Relaxed structures: ScS

Hydrostatic pressure was applied to ScS. The atoms and the lattice relaxed at each pressure.

ScS (Fm-3m), relaxed in PW91 (Quantum ESPRESSO):
{"group": "Fm-3m", "cell": {"a": 5.214}, "sites": [["S", "4a", 0, 0, 0], ["Sc", "4b", 0, 0, 0.5]]}

ScS (Fm-3m), at 2 GPa, relaxed in PBEsol (our DFT code):
{"group": "Fm-3m", "cell": {"a": 5.117}, "sites": [["S", "4a", 0, 0, 0], ["Sc", "4b", 0, 0, 0.5]]}

ScS (Fm-3m), at 2 GPa, relaxed in PW91 (Quantum ESPRESSO):
{"group": "Fm-3m", "cell": {"a": 5.181}, "sites": [["S", "4a", 0, 0, 0], ["Sc", "4b", 0, 0, 0.5]]}

ScS (Fm-3m), at 2 GPa, relaxed in r2SCAN (our DFT code):
{"group": "Fm-3m", "cell": {"a": 5.177}, "sites": [["S", "4a", 0, 0, 0], ["Sc", "4b", 0, 0, 0.5]]}

ScS (Fm-3m), at 2 GPa, relaxed in LDA (CP2K):
{"group": "Fm-3m", "cell": {"a": 5.067}, "sites": [["S", "4a", 0, 0, 0], ["Sc", "4b", 0, 0, 0.5]]}

ScS (Fm-3m), at 4 GPa, relaxed in PBEsol (our DFT code):
{"group": "Fm-3m", "cell": {"a": 5.089}, "sites": [["S", "4a", 0, 0, 0], ["Sc", "4b", 0, 0, 0.5]]}

ScS (Fm-3m), at 4 GPa, relaxed in PW91 (Quantum ESPRESSO):
{"group": "Fm-3m", "cell": {"a": 5.15}, "sites": [["S", "4a", 0, 0, 0], ["Sc", "4b", 0, 0, 0.5]]}

ScS (Fm-3m), at 4 GPa, relaxed in r2SCAN (our DFT code):
{"group": "Fm-3m", "cell": {"a": 5.148}, "sites": [["S", "4a", 0, 0, 0], ["Sc", "4b", 0, 0, 0.5]]}

ScS (Fm-3m), at 4 GPa, relaxed in LDA (CP2K):
{"group": "Fm-3m", "cell": {"a": 5.042}, "sites": [["S", "4a", 0, 0, 0], ["Sc", "4b", 0, 0, 0.5]]}

ScS (Fm-3m), at 8 GPa, relaxed in PBEsol (our DFT code):
{"group": "Fm-3m", "cell": {"a": 5.039}, "sites": [["S", "4a", 0, 0, 0], ["Sc", "4b", 0, 0, 0.5]]}

ScS (Fm-3m), at 8 GPa, relaxed in PW91 (Quantum ESPRESSO):
{"group": "Fm-3m", "cell": {"a": 5.095}, "sites": [["S", "4a", 0, 0, 0], ["Sc", "4b", 0, 0, 0.5]]}

ScS (Fm-3m), at 8 GPa, relaxed in r2SCAN (our DFT code):
{"group": "Fm-3m", "cell": {"a": 5.096}, "sites": [["S", "4a", 0, 0, 0], ["Sc", "4b", 0, 0, 0.5]]}

ScS (Fm-3m), at 8 GPa, relaxed in LDA (CP2K):
{"group": "Fm-3m", "cell": {"a": 4.997}, "sites": [["S", "4a", 0, 0, 0], ["Sc", "4b", 0, 0, 0.5]]}
